Relaxed structures: LiAlS2

Biaxial strain was applied to LiAlS2 in the (0001) plane. Positive strain is tensile. Indices refer to the conventional cell of the ordered crystal (P3m1). The atoms and the rest of the lattice relaxed, so that the only stress is the imposed one.

LiAlS2 (P3m1), relaxed in PBEsol (VASP):
{"group": "P3m1", "cell": {"a": 3.754, "c": 6.389}, "sites": [["Al", "1c", "2/3", "1/3", 0.4674], ["Li", "1a", 0, 0, 0.0229], ["S", "1a", 0, 0, 0.6205], ["S", "1c", "2/3", "1/3", 0.1342]]}

LiAlS2 (P3m1), -3% biaxial strain in the (0001) plane, relaxed in PBEsol (VASP):
{"group": "P3m1", "cell": {"a": 3.641, "c": 6.537}, "sites": [["Al", "1c", "2/3", "1/3", 0.465], ["Li", "1a", 0, 0, 0.0159], ["S", "1a", 0, 0, 0.6235], ["S", "1c", "2/3", "1/3", 0.1407]]}

LiAlS2 (P3m1), -1.5% biaxial strain in the (0001) plane, relaxed in PBEsol (VASP):
{"group": "P3m1", "cell": {"a": 3.697, "c": 6.463}, "sites": [["Al", "1c", "2/3", "1/3", 0.4662], ["Li", "1a", 0, 0, 0.0193], ["S", "1a", 0, 0, 0.622], ["S", "1c", "2/3", "1/3", 0.1375]]}

LiAlS2 (P3m1), +1.5% biaxial strain in the (0001) plane, relaxed in PBEsol (VASP):
{"group": "P3m1", "cell": {"a": 3.81, "c": 6.312}, "sites": [["Al", "1c", "2/3", "1/3", 0.4686], ["Li", "1a", 0, 0, 0.0266], ["S", "1a", 0, 0, 0.619], ["S", "1c", "2/3", "1/3", 0.1308]]}

LiAlS2 (P3m1), +3% biaxial strain in the (0001) plane, relaxed in PBEsol (VASP):
{"group": "P3m1", "cell": {"a": 3.866, "c": 6.234}, "sites": [["Al", "1c", "2/3", "1/3", 0.47], ["Li", "1a", 0, 0, 0.0301], ["S", "1a", 0, 0, 0.6176], ["S", "1c", "2/3", "1/3", 0.1273]]}

LiAlS2 (P3m1), +3% biaxial strain in the (0001) plane, other dimensions held, relaxed in PBEsol (VASP):
{"group": "P3m1", "cell": {"a": 3.866, "c": 6.388}, "sites": [["Al", "1c", "2/3", "1/3", 0.4676], ["Li", "1a", 0, 0, 0.0304], ["S", "1a", 0, 0, 0.6144], ["S", "1c", "2/3", "1/3", 0.1326]]}
